MoLi7 (Fm-3m)

This crystal was modelled from MoZn7 (Fm-3m) by replacing Zn by Li.

Method
GPAW relaxed the cell in PBEsol, with GPAW's PBE PAW data sets, plane waves to 500 eV, Gaussian smearing of 0.1 eV. A copy was also relaxed with the machine-learned potential PET-OMat-S.

Computing times, on virtual CPUs of a shared server
Method | k-points | One run
PBEsol (GPAW) | 8×8×8 | 65 s on 2 CPUs
PET-OMat-S | n/a | under 1 s on 1 CPU
One run is the wall time to compute the 8-atom cell from scratch, at fixed geometry with those k-points, plus any analysis of its bands, orbitals and charges, which differs between methods.

The density of states is a broadened average over interpolated bands, and can be 20% or more from the value at the Fermi level itself. Bulk MoLi7 was computed with parallel spins. At its relaxed geometry under PBEsol, the lower of two antiparallel starts ends about 100 meV per magnetic atom higher, and no other order was tried.

Structure
The crystal is cubic, Fm-3m (No. 225), with a = 8.313 Å. Its sites are Li 24d (0, 1/4, 1/4), 4b (0, 0, 1/2); Mo 4a (0, 0, 0).

Properties
Property | PBEsol | PET-OMat-S
Formation energy (eV/atom) | 0.412 | 0.370
Spin moment per atom (μB) | 0.41 | n/a
Volume per atom (Å³) | 17.95 | 17.97
Bulk modulus (GPa) | n/a | 22
Density of states at E_F (states/eV per atom) | 0.48 | n/a

It has no band gap in PBEsol. In VASP, PBEsol gives a volume per atom of 17.59 Å³.

Stability
At 0 K, PET-OMat-S finds no imaginary vibration in a supercell of 64 atoms. In PBEsol it is unstable against its elements.